Relaxed structures: La2CuO4

In La2CuO4, a fraction x of the Cu atoms was replaced by Co. Every composition used one cell of 14 atoms with 2 of these sites, and the atoms and the lattice relaxed.

La2CoO4 (Cmce), spin-polarized, relaxed in r2SCAN (VASP):
{"group": "Cmce", "cell": {"a": 5.408, "b": 12.665, "c": 5.603}, "sites": [["Co", "4a", 0, 0, 0], ["La", "8f", 0, 0.138, 0.5142], ["O", "8e", 0.25, 0.0158, 0.25], ["O", "8f", 0, 0.1811, 0.9409]]}
